PNbS5 (Pm)

PNbS5 was derived from TaNbS5 (Pm; itself made from Ta2O5 by substitution) by replacing Ta by P.

Method
PBE: plane-wave DFT (VASP), gave the structure
PET-MAD-S 1.6: machine-learned potential, relaxed for itself

Computing times, on virtual CPUs of a shared server
Method | k-points | One run
PBE (VASP) | 8×8×5 | 3 min on 2 CPUs
PET-MAD-S 1.6 | n/a | under 1 s on 1 CPU
One run is the wall time to compute the 7-atom cell from scratch, at fixed geometry with those k-points, plus any analysis of its bands, orbitals and charges, which differs between methods.

An atom moved by 1.7 Å as the cell relaxed, so its bonds may not be those that it was built with. The cell's proportions changed by 97% as it relaxed. The formation energy's elemental references include orthorhombic P and the S8 molecule.

Structure
The crystal is monoclinic (Pm). Its primitive cell in extended XYZ format, in Å:
7
Lattice="6.606 0 -0.8538 0 3.5112 0 -4.4594 0 9.2785" pbc="T T T"
S -0.14 1.756 6.173
S 1.136 1.756 2.334
S -3.077 0 8.585
S 5.107 0 -0.097
S 2.685 0 4.811
Nb 1.354 0 6.555
P 0.447 0 1.126

Nb has 5 S at 2.19 to 2.72 Å; P has 4 S at 1.98 to 2.24 Å.

Stability
At 0 K, PET-MAD-S 1.6 finds no imaginary vibration in a supercell of 56 atoms.

Properties
Method | Band gap (eV) | Formation energy (eV/atom) | Volume per atom (Å³) | Bulk modulus (GPa)
PBE | 0.08 | −0.371 | 28.83 | n/a
PET-MAD-S 1.6 | n/a | −0.503 | 27.45 | 11

The PBE gap is so narrow that the bands may be crossed or inverted.